Relaxed structures: In6P4AsSb

In In6P4AsSb, every In atom was replaced by Al or Ga. Each began in the structure of In6P4AsSb, and the atoms and the lattice relaxed within its symmetry.

In6P4AsSb (P3m1), relaxed in HSE06:
{"group": "P3m1", "cell": {"a": 4.263, "c": 20.996}, "sites": [["As", "1a", 0, 0, 0.6339], ["In", "1a", 0, 0, 0.1592], ["In", "1a", 0, 0, 0.5084], ["In", "1a", 0, 0, 0.8377], ["In", "1c", "2/3", "1/3", 0.3201], ["In", "1c", "2/3", "1/3", 0.6771], ["In", "1c", "2/3", "1/3", 0.9985], ["P", "1a", 0, 0, 0.2813], ["P", "1a", 0, 0, 0.96], ["P", "1c", "2/3", "1/3", 0.1206], ["P", "1c", "2/3", "1/3", 0.7994], ["Sb", "1c", "2/3", "1/3", 0.4539]]}

In6P4AsSb (P3m1), relaxed in HISS:
{"group": "P3m1", "cell": {"a": 4.233, "c": 20.886}, "sites": [["As", "1a", 0, 0, 0.6339], ["In", "1a", 0, 0, 0.1592], ["In", "1a", 0, 0, 0.5087], ["In", "1a", 0, 0, 0.8378], ["In", "1c", "2/3", "1/3", 0.32], ["In", "1c", "2/3", "1/3", 0.6772], ["In", "1c", "2/3", "1/3", 0.9985], ["P", "1a", 0, 0, 0.2813], ["P", "1a", 0, 0, 0.9599], ["P", "1c", "2/3", "1/3", 0.1206], ["P", "1c", "2/3", "1/3", 0.7993], ["Sb", "1c", "2/3", "1/3", 0.4538]]}

Al6P4AsSb (P3m1), relaxed in PBEsol:
{"group": "P3m1", "cell": {"a": 3.959, "c": 19.573}, "sites": [["Al", "1a", 0, 0, 0.1582], ["Al", "1a", 0, 0, 0.5103], ["Al", "1a", 0, 0, 0.8385], ["Al", "1c", "2/3", "1/3", 0.3174], ["Al", "1c", "2/3", "1/3", 0.6788], ["Al", "1c", "2/3", "1/3", 0.9983], ["As", "1a", 0, 0, 0.6355], ["P", "1a", 0, 0, 0.2799], ["P", "1a", 0, 0, 0.9602], ["P", "1c", "2/3", "1/3", 0.12], ["P", "1c", "2/3", "1/3", 0.8004], ["Sb", "1c", "2/3", "1/3", 0.4526]]}

Al6P4AsSb (P3m1), relaxed in HSE06:
{"group": "P3m1", "cell": {"a": 3.965, "c": 19.599}, "sites": [["Al", "1a", 0, 0, 0.1583], ["Al", "1a", 0, 0, 0.5101], ["Al", "1a", 0, 0, 0.8384], ["Al", "1c", "2/3", "1/3", 0.3177], ["Al", "1c", "2/3", "1/3", 0.6786], ["Al", "1c", "2/3", "1/3", 0.9984], ["As", "1a", 0, 0, 0.6354], ["P", "1a", 0, 0, 0.28], ["P", "1a", 0, 0, 0.96], ["P", "1c", "2/3", "1/3", 0.12], ["P", "1c", "2/3", "1/3", 0.8001], ["Sb", "1c", "2/3", "1/3", 0.453]]}

Al6P4AsSb (P3m1), relaxed in HISS:
{"group": "P3m1", "cell": {"a": 3.95, "c": 19.545}, "sites": [["Al", "1a", 0, 0, 0.1584], ["Al", "1a", 0, 0, 0.5102], ["Al", "1a", 0, 0, 0.8384], ["Al", "1c", "2/3", "1/3", 0.3178], ["Al", "1c", "2/3", "1/3", 0.6785], ["Al", "1c", "2/3", "1/3", 0.9984], ["As", "1a", 0, 0, 0.6353], ["P", "1a", 0, 0, 0.2801], ["P", "1a", 0, 0, 0.9599], ["P", "1c", "2/3", "1/3", 0.12], ["P", "1c", "2/3", "1/3", 0.7999], ["Sb", "1c", "2/3", "1/3", 0.4531]]}

Ga6P4AsSb (P3m1), relaxed in PBEsol:
{"group": "P3m1", "cell": {"a": 3.937, "c": 19.506}, "sites": [["As", "1a", 0, 0, 0.6349], ["Ga", "1a", 0, 0, 0.1582], ["Ga", "1a", 0, 0, 0.5106], ["Ga", "1a", 0, 0, 0.8384], ["Ga", "1c", "2/3", "1/3", 0.3177], ["Ga", "1c", "2/3", "1/3", 0.6788], ["Ga", "1c", "2/3", "1/3", 0.9983], ["P", "1a", 0, 0, 0.2802], ["P", "1a", 0, 0, 0.9599], ["P", "1c", "2/3", "1/3", 0.1199], ["P", "1c", "2/3", "1/3", 0.7999], ["Sb", "1c", "2/3", "1/3", 0.4532]]}

Ga6P4AsSb (P3m1), relaxed in HSE06:
{"group": "P3m1", "cell": {"a": 3.955, "c": 19.6}, "sites": [["As", "1a", 0, 0, 0.6342], ["Ga", "1a", 0, 0, 0.1591], ["Ga", "1a", 0, 0, 0.5095], ["Ga", "1a", 0, 0, 0.838], ["Ga", "1c", "2/3", "1/3", 0.3193], ["Ga", "1c", "2/3", "1/3", 0.6777], ["Ga", "1c", "2/3", "1/3", 0.9986], ["P", "1a", 0, 0, 0.2807], ["P", "1a", 0, 0, 0.9596], ["P", "1c", "2/3", "1/3", 0.1201], ["P", "1c", "2/3", "1/3", 0.7991], ["Sb", "1c", "2/3", "1/3", 0.4542]]}

Ga6P4AsSb (P3m1), relaxed in HISS:
{"group": "P3m1", "cell": {"a": 3.927, "c": 19.476}, "sites": [["As", "1a", 0, 0, 0.6341], ["Ga", "1a", 0, 0, 0.1592], ["Ga", "1a", 0, 0, 0.5096], ["Ga", "1a", 0, 0, 0.8379], ["Ga", "1c", "2/3", "1/3", 0.3194], ["Ga", "1c", "2/3", "1/3", 0.6776], ["Ga", "1c", "2/3", "1/3", 0.9986], ["P", "1a", 0, 0, 0.2808], ["P", "1a", 0, 0, 0.9595], ["P", "1c", "2/3", "1/3", 0.1201], ["P", "1c", "2/3", "1/3", 0.7989], ["Sb", "1c", "2/3", "1/3", 0.4543]]}

Ga6P4AsSb (P3m1), held on the lattice of In6P4AsSb, relaxed in r2SCAN:
{"group": "P3m1", "cell": {"a": 4.263, "c": 21.107}, "sites": [["As", "1a", 0, 0, 0.6357], ["Ga", "1a", 0, 0, 0.1574], ["Ga", "1a", 0, 0, 0.5103], ["Ga", "1a", 0, 0, 0.8387], ["Ga", "1c", "2/3", "1/3", 0.3175], ["Ga", "1c", "2/3", "1/3", 0.6789], ["Ga", "1c", "2/3", "1/3", 0.9981], ["P", "1a", 0, 0, 0.2789], ["P", "1a", 0, 0, 0.959], ["P", "1c", "2/3", "1/3", 0.1187], ["P", "1c", "2/3", "1/3", 0.7992], ["Sb", "1c", "2/3", "1/3", 0.4576]]}

Ga6P4AsSb (P3m1), held on the lattice of In6P4AsSb, relaxed in PBEsol:
{"group": "P3m1", "cell": {"a": 4.243, "c": 20.991}, "sites": [["As", "1a", 0, 0, 0.6358], ["Ga", "1a", 0, 0, 0.1573], ["Ga", "1a", 0, 0, 0.5103], ["Ga", "1a", 0, 0, 0.8388], ["Ga", "1c", "2/3", "1/3", 0.3174], ["Ga", "1c", "2/3", "1/3", 0.6791], ["Ga", "1c", "2/3", "1/3", 0.9981], ["P", "1a", 0, 0, 0.2788], ["P", "1a", 0, 0, 0.9592], ["P", "1c", "2/3", "1/3", 0.1188], ["P", "1c", "2/3", "1/3", 0.7995], ["Sb", "1c", "2/3", "1/3", 0.4571]]}

Ga6P4AsSb (P3m1), held on the lattice of In6P4AsSb, relaxed in HISS:
{"group": "P3m1", "cell": {"a": 4.233, "c": 20.887}, "sites": [["As", "1a", 0, 0, 0.6353], ["Ga", "1a", 0, 0, 0.1579], ["Ga", "1a", 0, 0, 0.5097], ["Ga", "1a", 0, 0, 0.8385], ["Ga", "1c", "2/3", "1/3", 0.3178], ["Ga", "1c", "2/3", "1/3", 0.6785], ["Ga", "1c", "2/3", "1/3", 0.9983], ["P", "1a", 0, 0, 0.2794], ["P", "1a", 0, 0, 0.9592], ["P", "1c", "2/3", "1/3", 0.1191], ["P", "1c", "2/3", "1/3", 0.7991], ["Sb", "1c", "2/3", "1/3", 0.4572]]}
